Relaxed structures: In8Ga8Te15I

A second I atom was put on Te sites at different distances from the first, in I-doped InGaTe2. All runs used one cell of 32 atoms, in which the atoms and the lattice relaxed.

In8Ga8Te15I (Imm2), relaxed in PBEsol:
{"group": "Imm2", "cell": {"a": 11.813, "b": 13.33, "c": 11.804}, "sites": [["Ga", "4d", 0, 0.1246, 0.4993], ["Ga", "4d", 0, 0.1331, 0.0217], ["Ga", "4d", 0, 0.3749, 0.4996], ["Ga", "4d", 0, 0.3755, 0.9955], ["I", "2a", 0, 0, 0.8396], ["In", "8e", 0.2418, 0.3729, 0.2435], ["In", "8e", 0.2455, 0.376, 0.7485], ["Te", "2a", 0, 0, 0.1856], ["Te", "2b", 0, 0.5, 0.1719], ["Te", "2b", 0, 0.5, 0.8204], ["Te", "4c", 0.1748, 0.5, 0.4983], ["Te", "4c", 0.1758, 0, 0.4984], ["Te", "4d", 0, 0.2499, 0.6743], ["Te", "4d", 0, 0.2499, 0.3236], ["Te", "8e", 0.1764, 0.251, 0.9983]]}

In4Ga4Te7I (Cm), close pair, relaxed in PBEsol:
{"group": "Cm", "cell": {"a": 17.873, "b": 11.773, "c": 11.752, "beta": 131.01}, "sites": [["Ga", "2a", 0.1168, 0.5, 0.6391], ["Ga", "2a", 0.1243, 0, 0.6282], ["Ga", "2a", 0.1258, 0, 0.1219], ["Ga", "2a", 0.1333, 0.5, 0.111], ["Ga", "2a", 0.3669, 0, 0.8464], ["Ga", "2a", 0.375, 0, 0.3705], ["Ga", "2a", 0.3751, 0.5, 0.3796], ["Ga", "2a", 0.3832, 0.5, 0.9038], ["I", "2a", 0.001, 0.5, 0.163], ["I", "2a", 0.2491, 0.5, 0.5871], ["In", "4b", 0.1248, 0.2335, 0.3748], ["In", "4b", 0.1248, 0.2407, 0.8748], ["In", "4b", 0.3719, 0.2556, 0.1282], ["In", "4b", 0.3778, 0.2442, 0.6215], ["Te", "2a", 0.0001, 0, 0.6801], ["Te", "2a", 0.25, 0, 0.07], ["Te", "2a", 0.2503, 0, 0.4242], ["Te", "2a", 0.2503, 0.5, 0.9376], ["Te", "2a", 0.4998, 0, 0.8125], ["Te", "2a", 0.4998, 0.5, 0.3259], ["Te", "4b", 0.002, 0.1774, 0.0014], ["Te", "4b", 0.2481, 0.1774, 0.7487], ["Te", "4b", 0.2515, 0.3217, 0.2522], ["Te", "4b", 0.4986, 0.1783, 0.4979]]}

In4Ga4Te7I (P1), middle pair, relaxed in PBEsol:
32
Lattice="0.0007 -8.2975 6.7585 -8.2939 -0.0066 6.7494 -8.2933 0.0086 -6.7487" pbc="T T T"
Ga -8.271 -4.139 -1.682
In -8.075 0 -1.712
Ga -4.066 0.002 -1.687
Te -6.826 -5.629 0.015
Te -9.718 -2.664 0.012
Te -5.585 -1.459 -0.022
Te -14.008 -1.588 0.082
In -8.208 -8.247 1.686
In -4.24 -4.153 1.667
In -12.359 -4.14 1.678
Ga -8.288 -4.146 1.692
In -8.194 -0.051 1.738
Ga -12.57 -0.198 1.802
I -2.769 -1.376 3.335
Te -5.567 -6.814 3.407
Te -9.75 -5.598 3.372
Te -1.464 -5.595 3.392
Te -15.085 -2.699 3.371
Te -6.794 -2.696 3.37
Te -10.913 -1.507 3.39
In -12.385 -4.035 5.032
In -8.344 -0.004 5.042
Ga -12.808 -8.288 5.072
In -4.094 -4.264 5.147
Ga -8.272 -4.153 5.066
Te -2.595 -6.814 6.742
Te -9.731 -2.677 6.742
I -11.039 -6.944 6.802
Te -6.822 -5.627 6.763
Ga -4.269 -8.1 8.332
Ga -8.296 -4.153 8.442
Te -5.688 -6.685 10.048

In4Ga4Te7I (Imma), far pair, relaxed in PBEsol:
{"group": "Imma", "cell": {"a": 11.72, "b": 13.537, "c": 11.67}, "sites": [["Ga", "8h", 0, 0.1167, 0.9746], ["Ga", "8h", 0, 0.1254, 0.4993], ["I", "4e", 0, 0.25, 0.1609], ["In", "8g", 0.25, 0.118, 0.25], ["In", "8g", 0.25, 0.1285, 0.75], ["Te", "4e", 0, 0.25, 0.8087], ["Te", "8f", 0.1809, 0, 0], ["Te", "8h", 0, 0.0009, 0.6775], ["Te", "8i", 0.177, 0.25, 0.4978]]}
